Relaxed structures: BaZrIn6

In BaZrIn6, every In atom was replaced by Al, Ga or Pb. Each began in the structure of BaZrIn6, and the atoms and the lattice relaxed within its symmetry.

BaZrIn6 (P4/mmm), unstable to distortion according to a learned potential, relaxed in PBEsol (VASP):
{"group": "P4/mmm", "cell": {"a": 4.656, "c": 9.336}, "sites": [["Ba", "1a", 0, 0, 0], ["In", "1c", 0.5, 0.5, 0], ["In", "1d", 0.5, 0.5, 0.5], ["In", "4i", 0, 0.5, 0.2709], ["Zr", "1b", 0, 0, 0.5]]}

BaZrPb6 (P4/mmm), held on the lattice of BaZrIn6, relaxed in PBEsol (VASP):
{"group": "P4/mmm", "cell": {"a": 4.656, "c": 9.335}, "sites": [["Ba", "1a", 0, 0, 0], ["Pb", "1c", 0.5, 0.5, 0], ["Pb", "1d", 0.5, 0.5, 0.5], ["Pb", "4i", 0, 0.5, 0.2656], ["Zr", "1b", 0, 0, 0.5]]}
